Relaxed structures: PtNi5Sn2

In PtNi5Sn2, one Sn atom in 8 was replaced by Ge, In or Pb. All runs used one cell of 32 atoms, in which the atoms and the lattice relaxed.

PtNi5Sn2 (I4/mmm), relaxed in PBEsol:
{"group": "I4/mmm", "cell": {"a": 5.349, "c": 7.352}, "sites": [["Ni", "2a", 0, 0, 0], ["Ni", "8f", 0.25, 0.25, 0.25], ["Pt", "2b", 0, 0, 0.5], ["Sn", "4c", 0, 0.5, 0]]}

Ge substituting for Sn in PtNi5Sn2 (I4/mmm), 1 in 8, relaxed in r2SCAN:
{"group": "Fmmm", "cell": {"a": 10.657, "b": 10.699, "c": 14.716}, "sites": [["Ge", "4a", 0, 0, 0], ["Ni", "8d", 0.25, 0, 0.25], ["Ni", "8h", 0, 0.2452, 0], ["Ni", "32p", 0.1212, 0.1224, 0.1229], ["Ni", "32p", 0.1259, 0.1254, 0.3757], ["Pt", "8c", 0, 0.25, 0.25], ["Pt", "8g", 0.2453, 0, 0], ["Sn", "4b", 0, 0, 0.5], ["Sn", "8e", 0.25, 0.25, 0], ["Sn", "8f", 0.25, 0.25, 0.25], ["Sn", "8i", 0, 0, 0.2513]]}

Ge substituting for Sn in PtNi5Sn2 (I4/mmm), 1 in 8, relaxed in PBEsol:
{"group": "Fmmm", "cell": {"a": 10.626, "b": 10.668, "c": 14.652}, "sites": [["Ge", "4a", 0, 0, 0], ["Ni", "8d", 0.25, 0, 0.25], ["Ni", "8h", 0, 0.2453, 0], ["Ni", "32p", 0.1212, 0.1225, 0.1229], ["Ni", "32p", 0.1259, 0.1254, 0.3757], ["Pt", "8c", 0, 0.25, 0.25], ["Pt", "8g", 0.2453, 0, 0], ["Sn", "4b", 0, 0, 0.5], ["Sn", "8e", 0.25, 0.25, 0], ["Sn", "8f", 0.25, 0.25, 0.25], ["Sn", "8i", 0, 0, 0.2512]]}

In substituting for Sn in PtNi5Sn2 (I4/mmm), 1 in 8, relaxed in r2SCAN:
{"group": "Fmmm", "cell": {"a": 10.735, "b": 10.736, "c": 14.757}, "sites": [["In", "4a", 0, 0, 0], ["Ni", "8d", 0.25, 0, 0.25], ["Ni", "8h", 0, 0.2485, 0.5], ["Ni", "32p", 0.1247, 0.1245, 0.3746], ["Ni", "32p", 0.126, 0.1258, 0.1251], ["Pt", "8c", 0, 0.25, 0.25], ["Pt", "8g", 0.2499, 0, 0.5], ["Sn", "4b", 0, 0, 0.5], ["Sn", "8e", 0.25, 0.25, 0], ["Sn", "8f", 0.25, 0.25, 0.25], ["Sn", "8i", 0, 0, 0.2486]]}

In substituting for Sn in PtNi5Sn2 (I4/mmm), 1 in 8, relaxed in PBEsol:
{"group": "Fmmm", "cell": {"a": 10.703, "b": 10.705, "c": 14.691}, "sites": [["In", "4a", 0, 0, 0], ["Ni", "8d", 0.25, 0, 0.25], ["Ni", "8h", 0, 0.2486, 0.5], ["Ni", "32p", 0.1247, 0.1245, 0.3746], ["Ni", "32p", 0.1259, 0.1257, 0.1251], ["Pt", "8c", 0, 0.25, 0.25], ["Pt", "8g", 0.25, 0, 0.5], ["Sn", "4b", 0, 0, 0.5], ["Sn", "8e", 0.25, 0.25, 0], ["Sn", "8f", 0.25, 0.25, 0.25], ["Sn", "8i", 0, 0, 0.2487]]}

Pb substituting for Sn in PtNi5Sn2 (I4/mmm), 1 in 8, relaxed in r2SCAN:
{"group": "Fmmm", "cell": {"a": 10.746, "b": 10.786, "c": 14.783}, "sites": [["Ni", "8c", 0, 0.25, 0.25], ["Ni", "8g", 0.2469, 0, 0.5], ["Ni", "32p", 0.1249, 0.1245, 0.3746], ["Ni", "32p", 0.1262, 0.1277, 0.1262], ["Pb", "4a", 0, 0, 0], ["Pt", "8d", 0.25, 0, 0.25], ["Pt", "8h", 0, 0.2465, 0.5], ["Sn", "4b", 0, 0, 0.5], ["Sn", "8e", 0.25, 0.25, 0], ["Sn", "8f", 0.25, 0.25, 0.25], ["Sn", "8i", 0, 0, 0.2494]]}

Pb substituting for Sn in PtNi5Sn2 (I4/mmm), 1 in 8, relaxed in PBEsol:
{"group": "Fmmm", "cell": {"a": 10.712, "b": 10.748, "c": 14.719}, "sites": [["Ni", "8c", 0, 0.25, 0.25], ["Ni", "8g", 0.2471, 0, 0.5], ["Ni", "32p", 0.1249, 0.1245, 0.3746], ["Ni", "32p", 0.1262, 0.1275, 0.1261], ["Pb", "4a", 0, 0, 0], ["Pt", "8d", 0.25, 0, 0.25], ["Pt", "8h", 0, 0.2467, 0.5], ["Sn", "4b", 0, 0, 0.5], ["Sn", "8e", 0.25, 0.25, 0], ["Sn", "8f", 0.25, 0.25, 0.25], ["Sn", "8i", 0, 0, 0.2494]]}
